Co2Ge2STe3 (R3m)

Co2Ge2STe3 was derived from Sn2Ge2STe3 (R3m; itself made from GeTe by substitution) by replacing Sn by Co.

How was it computed?
The geometry is from r2SCAN (500 eV cutoff) under symmetry constraints. Values from PBEsol and the machine-learned potential SevenNet-0 follow a separate relaxation.

Computing times, on virtual CPUs of a shared AMD EPYC server
Method | k-points | One run
r2SCAN | 9×9×9 | 3 min on 1 CPU
PBEsol | 9×9×9 | 93 s on 1 CPU
r2SCAN (second run) | 9×9×9 | 2.1 min on 1 CPU
HSE06 | 5×5×5 | 72 s on 4 CPUs
SevenNet-0 | n/a | under 1 s on 1 CPU
PBEsol+DMFT (w2dynamics) | 10×10×10 | not given
One run is the wall time to compute the 8-atom cell from scratch, at fixed geometry with those k-points, plus any analysis of its bands, orbitals and charges, which differs between methods. DMFT's k-points and times are for primitive cells, which can have fewer atoms, and one run covers its bands and all the iterations of its loop.

An atom moved by 0.9 Å as the cell relaxed, so its bonds may not be those that it was built with. The properties listed below are for a state with no moment on Co. The formation energy's elemental references include the S8 molecule. The density of states is a broadened average over interpolated bands, and can be 20% or more from the value at the Fermi level itself.

Where are the atoms?
{"space_group": "R3m (No. 160, hexagonal axes)", "abc_angstrom": [3.724, 3.724, 44.796], "angles": [90, 90, 120], "sites": [["S", "3a", 0, 0, 0.3948], ["Ge", "3a", 0, 0, 0.0207], ["Ge", "3a", 0, 0, 0.2509], ["Co", "3a", 0, 0, 0.499], ["Co", "3a", 0, 0, 0.7184], ["Te", "3a", 0, 0, 0.6199], ["Te", "3a", 0, 0, 0.8615], ["Te", "3a", 0, 0, 0.1348]]}

What does the calculation predict?
Method | Formation energy (eV/atom) | Volume per atom (Å³) | Bulk modulus (GPa) | Density of states at E_F (states/eV per atom)
r2SCAN | 0.015 | 22.42 | n/a | 0.52
PBEsol | −0.098 | 20.63 | n/a | 0.51
SevenNet-0 | −0.121 | 22.52 | 38 | n/a

It has no band gap in r2SCAN. Dynamical mean-field theory (PBEsol+DMFT in w2dynamics; U = 7.3 eV and J = 0.88 eV on Co d; a static U of 3 eV on S p and 2 eV on Te p) describes the paramagnet at 600 K. Such results depend on U and J, and some true Mott insulators stay metals. The paramagnet is a Fermi liquid. It has a mass enhancement of 1.4 and no large unscreened d moment.

What is known of its stability?
At 0 K, r2SCAN finds no imaginary vibration at the zone centre, though SevenNet-0 finds a vibration that is very soft or unstable.